Relaxed structures: Pb2SSe

In Pb2SSe, one S atom in 6 (site 2 of 3) was replaced by N, Cl or Br. All runs used one cell of 24 atoms, in which the atoms and the lattice relaxed.

Pb2SSe (Pm), relaxed in PBEsol:
{"group": "Pm", "cell": {"a": 6.014, "b": 5.998, "c": 9.511, "beta": 108.35}, "sites": [["Pb", "1a", 0.0038, 0, 0.0067], ["Pb", "1a", 0.3283, 0, 0.657], ["Pb", "1a", 0.6666, 0, 0.331], ["Pb", "1b", 0.1701, 0.5, 0.3369], ["Pb", "1b", 0.4958, 0.5, 0.9909], ["Pb", "1b", 0.8286, 0.5, 0.6547], ["S", "1a", 0.1686, 0, 0.338], ["S", "1b", 0.3329, 0.5, 0.6694], ["S", "1b", 0.6671, 0.5, 0.3357], ["Se", "1a", 0.5008, 0, 0.0018], ["Se", "1a", 0.835, 0, 0.6723], ["Se", "1b", 0.0025, 0.5, 0.0055]]}

Pb2SSe (Pm), relaxed in HSE06:
{"group": "Pm", "cell": {"a": 6.079, "b": 6.079, "c": 9.599, "beta": 108.41}, "sites": [["Pb", "1a", 0.3368, 0, 0.6671], ["Pb", "1a", 0.6695, 0, 0.3399], ["Pb", "1a", 0.9944, 0, 0.9905], ["Pb", "1b", 0.1772, 0.5, 0.3422], ["Pb", "1b", 0.5022, 0.5, 0.0055], ["Pb", "1b", 0.8377, 0.5, 0.6609], ["S", "1a", 0.8296, 0, 0.665], ["S", "1b", 0.3264, 0.5, 0.665], ["S", "1b", 0.6603, 0.5, 0.3325], ["Se", "1a", 0.1666, 0, 0.3326], ["Se", "1a", 0.5009, 0, 0.0016], ["Se", "1b", 0.9985, 0.5, 0.9971]]}

N substituting for S (site 2 of 3) in Pb2SSe (Pm), 1 in 6, relaxed in PBEsol:
24
Lattice="-5.9464 -5.9455 0.0524 6.004 -6.0027 0.036 -0.0267 2.921 8.8945" pbc="T T T"
Pb 0.008 -5.955 0.113
Pb -5.938 -5.918 0.135
Pb -2.985 -2.987 0.641
S 2.875 -2.911 2.927
S 0.02 -5.987 3.019
Pb 0.133 -3.012 2.98
S 0.025 -0.044 2.98
Pb 0.376 -8.96 3.059
Pb 3.001 -6.343 3.103
Pb -2.952 -6.087 3.059
N -3.278 -2.726 3.05
Pb -2.979 -3.038 5.498
Pb 0.071 -6.022 5.938
S 2.986 -6.03 5.933
Pb 3.002 -3.144 5.864
Pb -0.007 -0.047 5.87
Se 0.029 -8.999 6.045
S -2.992 -5.988 5.958
Se -0.009 -3.024 5.973
Se 0.008 -6.01 8.935
Se 2.973 -3.09 8.86
Se -3.005 -3.007 8.861
Pb 2.965 -0.075 8.899
Se -0.055 -0.033 8.881

N substituting for S (site 2 of 3) in Pb2SSe (Pm), 1 in 6, relaxed in HSE06:
24
Lattice="-6.021 -6.0394 0.0619 6.0895 -6.1074 0.0727 -0.0092 2.9364 9.0464" pbc="T T T"
Se 0.011 -3.038 0.039
Pb 0.013 -6.059 0.112
Pb -5.982 -6.034 0.132
Se -3.007 -6.047 0.153
Pb -3.033 -2.985 0.713
S 2.909 -2.906 3.021
N -3.401 -2.59 3.02
Pb 0.36 -8.997 3.114
Pb 3.024 -6.35 3.148
Pb -2.993 -6.232 3.142
S 0.015 -6.157 3.099
Pb 0.202 -2.993 3.053
S 0.041 -0.152 3.052
Pb -3.033 -2.968 5.383
S 2.989 -6.347 6
Pb 3.054 -3.092 6.027
Pb 0.068 -0.104 5.991
Pb 0.168 -6.17 6.061
Se 0.005 -3.155 6.108
Se 0.092 -9.228 6.195
S -3.081 -6.328 6.199
Se 0.073 -6.176 9.125
Pb -2.985 -6.146 9.099
Se 3.036 -3.173 9.054

Cl substituting for S (site 2 of 3) in Pb2SSe (Pm), 1 in 6, relaxed in PBEsol:
24
Lattice="-6.0193 -6.0364 -0.0882 6.0193 -6.0364 -0.0882 0 3.1503 9.1006" pbc="T T T"
Se -3.01 -6.028 -0.065
Pb 0.006 -6.027 0.001
Se 3.01 -6.031 -0.046
Pb -0.006 0.009 0.09
Pb -0.114 -9.02 2.878
S -0.001 -5.982 2.944
Cl -3.01 -2.982 2.946
Pb -3.01 -6.108 3.021
Pb 3.01 -5.887 2.992
Pb 0.114 -2.983 2.966
S 3.01 -2.981 2.964
S 0.001 0.054 3.033
Se -0.001 -8.973 5.909
S -3.01 -5.952 5.927
Pb -0.008 -5.959 5.887
S 3.01 -5.947 5.937
Se 0.001 -2.936 5.997
Pb 3.01 -2.927 6.015
Pb 0.008 0.077 5.975
Pb -3.01 -2.949 6.086
Pb 3.01 -5.887 8.773
Pb -3.01 -5.902 8.864
Se -0.001 -5.894 8.954
Se 0.001 0.143 9.042

Cl substituting for S (site 2 of 3) in Pb2SSe (Pm), 1 in 6, relaxed in HSE06:
24
Lattice="-6.1024 -6.1108 0.01 6.1024 -6.1108 0.01 0 3.0405 9.1472" pbc="T T T"
Se -3.051 -6.113 0.015
Pb 0.006 -6.117 0.097
Se 3.051 -6.108 0.052
Pb -0.006 -0.006 0.087
Cl -3.051 -3.076 3.036
Pb 0.119 -3.121 3.047
Pb -0.119 -9.232 3.057
S 0.001 -6.041 3.075
Pb 3.051 -5.994 3.123
S 3.051 -3.073 3.059
S -0.001 0.07 3.065
Pb -3.051 -6.246 3.154
Pb -0.007 -6.122 6.047
Pb 0.007 -0.011 6.037
Se -0.001 -9.165 6.12
S -3.051 -6.101 6.081
S 3.051 -6.086 6.11
Se 0.001 -3.054 6.11
Pb 3.051 -3.079 6.135
Pb -3.051 -3.105 6.212
Pb -3.051 -6.14 9.05
Pb 3.051 -6.121 8.955
Se -0.002 -6.121 9.147
Se 0.002 -0.01 9.137

Br substituting for S (site 2 of 3) in Pb2SSe (Pm), 1 in 6, relaxed in PBEsol:
24
Lattice="-6.0325 -6.0501 -0.0915 6.0325 -6.0501 -0.0915 0 3.1622 9.1286" pbc="T T T"
Se 3.016 -6.042 -0.061
Se -3.016 -6.037 -0.034
Pb 0.007 -6.041 0.004
Pb -0.007 0.01 0.096
Pb -0.148 -9.04 2.883
S -0.001 -5.993 2.95
Br -3.016 -2.986 2.946
Pb -3.016 -6.157 3.039
Pb 3.016 -5.865 2.992
Pb 0.148 -2.99 2.974
S 3.016 -2.986 2.971
S 0.001 0.057 3.041
Se 0 -8.991 5.921
Pb -0.009 -5.969 5.896
S 3.016 -5.958 5.917
S -3.016 -5.961 5.955
Se 0 -2.941 6.012
Pb 3.016 -2.929 6.042
Pb 0.009 0.081 5.988
Pb -3.016 -2.96 6.156
Pb 3.016 -5.891 8.741
Pb -3.016 -5.911 8.877
Se 0 -5.902 8.975
Se 0 0.148 9.066

Br substituting for S (site 2 of 3) in Pb2SSe (Pm), 1 in 6, relaxed in HSE06:
24
Lattice="-6.1171 -6.1339 0.0171 6.1171 -6.1339 0.0171 0 3.0415 9.168" pbc="T T T"
Se 3.059 -6.134 0.044
Se -3.059 -6.138 0.054
Pb 0.008 -6.142 0.113
Pb -0.008 -0.008 0.096
Br -3.059 -3.081 3.034
Pb -0.153 -9.312 3.085
S 0.004 -6.018 3.083
Pb 3.059 -5.984 3.136
Pb 0.153 -3.178 3.068
S 3.059 -3.087 3.066
S -0.004 0.116 3.066
Pb -3.059 -6.31 3.176
Se 0 -9.207 6.143
Pb -0.007 -6.157 6.079
S -3.059 -6.104 6.12
S 3.059 -6.082 6.1
Se 0 -3.073 6.126
Pb 0.007 -0.023 6.062
Pb 3.059 -3.123 6.171
Pb -3.059 -3.17 6.281
Pb 3.059 -6.154 8.935
Pb -3.059 -6.179 9.072
Se 0.001 -0.016 9.15
Se -0.001 -6.15 9.167
